Relaxed structures: InAlN2

One point defect at a time was put into InAlN2: In-on-Al antisite; In vacancy. The perfect cell has 28 atoms. Its lattice was held, and the atoms relaxed.

A neutral In-on-Al antisite in InAlN2 (R-3m), 28-atom cell, relaxed in PBEsol (VASP):
{"group": "R-3", "cell": {"a": 8.137, "c": 15.272}, "sites": [["Al", "18f", 0.0435, 0.2328, 0.667], ["In", "3a", 0, 0, 0], ["In", "3b", 0, 0, 0.5], ["In", "18f", 0.0524, 0.2397, 0.1663], ["N", "6c", 0, 0, 0.2605], ["N", "18f", 0.044, 0.2356, 0.4047], ["N", "18f", 0.0501, 0.2532, 0.9241]]}

A neutral In vacancy in InAlN2 (R-3m), 28-atom cell, spin-polarized, relaxed in PBEsol (VASP):
{"group": "R-3", "cell": {"a": 8.137, "c": 15.272}, "sites": [["Al", "3a", 0, 0, 0], ["Al", "18f", 0.0476, 0.2309, 0.6634], ["In", "18f", 0.0555, 0.2499, 0.1675], ["N", "6c", 0, 0, 0.2599], ["N", "18f", 0.0436, 0.2344, 0.9266], ["N", "18f", 0.049, 0.249, 0.4002]]}
